Computed properties of CdSn2CuO4 (Imm2)

This crystal was built from CdSn2ZnO4 (Imm2; itself made from SnO by substitution) by replacing Zn by Cu.

Structure relaxed by PBE in the program VASP. Relaxed separately: the machine-learned potential MACE-MPA-0.

Computing times, on virtual CPUs of a shared server
Method | k-points | One run
PBE (VASP) | 9×9×9 | 6.2 min on 16 CPUs
MACE-MPA-0 | n/a | under 1 s on 1 CPU
One run is the wall time to compute the 8-atom cell from scratch, at fixed geometry with those k-points, plus any analysis of its bands, orbitals and charges, which differs between methods.

A machine-learned potential finds that this structure, once disturbed, distorts and gains at least 115 meV per atom. The density of states is a broadened average over interpolated bands, and can be 20% or more from the value at the Fermi level itself. PBE often misses the gap of magnetic compounds like this one. The spins were started parallel, and another order may lie lower.

{"space_group": "Imm2 (No. 44)", "abc_angstrom": [5.534, 5.607, 9.432], "angles": [90, 90, 90], "sites": [["O", "8e", 0.2594, 0.2402, 0.2598], ["Cu", "2a", 0, 0, 0.7878], ["Cd", "2b", 0, 0.5, 0.1616], ["Sn", "2b", 0.5, 0, 0.1367], ["Sn", "2a", 0, 0, 0.3749]]}

Property | Method and value
Formation energy (eV/atom) | PBE gives −0.910, MACE-MPA-0 gives −1.072
Spin moment per atom (μB) | PBE gives 0.09
Volume per atom (Å³) | PBE gives 18.29, MACE-MPA-0 gives 19.88
Density of states at E_F (states/eV per atom) | PBE gives 0.27

It has no band gap in PBE, and the states at the Fermi level are mainly O p and Cu d. In GPAW, PBE converged to another spin state.

At 0 K, MACE-MPA-0 finds almost no stiffness against one strain.